Relaxed structures: MgO2

The amount of Cl in MgO2 was varied, by putting it in place of one O atom in cells of 24 and 12 atoms. In each cell the atoms and the lattice relaxed.

MgO2 (Pa-3), relaxed in PBE (VASP):
{"group": "Pa-3", "cell": {"a": 4.889}, "sites": [["Mg", "4a", 0, 0, 0], ["O", "8c", 0.089, 0.589, 0.911]]}

Cl substituting for O in MgO2 (Pa-3), 6.25% Cl, spin-polarized, relaxed in PBE (VASP):
{"group": "R3", "cell": {"a": 7.06, "c": 17.286}, "sites": [["Cl", "3a", 0, 0, 0.7003], ["Mg", "3a", 0, 0, 0.5022], ["Mg", "3a", 0, 0, 0.9974], ["Mg", "9b", 0.0059, 0.501, 0.4998], ["Mg", "9b", 0.0272, 0.5184, 0.9957], ["O", "3a", 0, 0, 0.2012], ["O", "3a", 0, 0, 0.2883], ["O", "3a", 0, 0, 0.8256], ["O", "9b", 0.0504, 0.7741, 0.5685], ["O", "9b", 0.0525, 0.7754, 0.0674], ["O", "9b", 0.1034, 0.3848, 0.6001], ["O", "9b", 0.1106, 0.3973, 0.0969]]}

Cl substituting for O in MgO2 (Pa-3), 12.5% Cl, spin-polarized, relaxed in PBE (VASP):
{"group": "R3", "cell": {"a": 7.243, "c": 8.777}, "sites": [["Cl", "3a", 0, 0, 0.6147], ["Mg", "3a", 0, 0, 0], ["Mg", "9b", 0.0294, 0.5137, 0.0065], ["O", "3a", 0, 0, 0.3632], ["O", "9b", 0.0529, 0.4415, 0.5321], ["O", "9b", 0.1085, 0.7185, 0.8021]]}
